HfZr5N6 (C2/m)

The starting structure is that of ZrN (Fm-3m), with 1/6 of the Zr replaced by Hf in one ordered arrangement.

Method
VASP relaxed the cell in PBEsol, with PBE PAW potentials (N, Zr_sv, Hf_pv), a 520 eV cutoff, Gaussian smearing of 0.1 eV. A copy was also relaxed with the machine-learned potential MACE-MPA-0.

Computing times, on virtual CPUs of a shared server
Method | k-points | One run
PBEsol (VASP) | 9×6×9 | 4 min on 4 CPUs
MACE-MPA-0 | n/a | under 1 s on 1 CPU
One run is the wall time to compute the 12-atom cell from scratch, at fixed geometry with those k-points, plus any analysis of its bands, orbitals and charges, which differs between methods.

The density of states is a broadened average over interpolated bands, and can be 20% or more from the value at the Fermi level itself. The k-mesh alone can make changes of about 3% in the density of states, so its trend here is hardly resolved.

Structure
{"space_group": "C2/m (No. 12)", "abc_angstrom": [16.701, 3.211, 5.565], "angles": [90, 109.42, 90], "sites": [["N", "4i", 0.081, 0, 0.7427], ["N", "4i", 0.5822, 0, 0.2539], ["N", "4i", 0.25, 0, 0.2493], ["Zr", "2a", 0, 0, 0], ["Zr", "4i", 0.6665, 0, 0.0003], ["Zr", "4i", 0.1671, 0, 0.5003], ["Hf", "2d", 0, 0.5, 0.5]]}

Properties
Formation energy (eV/atom): PBEsol gives −1.977, MACE-MPA-0 gives −1.760
Volume per atom (Å³): PBEsol gives 11.73, MACE-MPA-0 gives 12.15
Bulk modulus (GPa): MACE-MPA-0 gives 254
Density of states within 0.4 eV of E_F (states/eV per atom): PBEsol gives 0.30

It has no band gap in PBEsol, and the states at the Fermi level are mainly Zr d.

Stability
At 0 K, MACE-MPA-0 finds no imaginary vibration in a supercell of 24 atoms.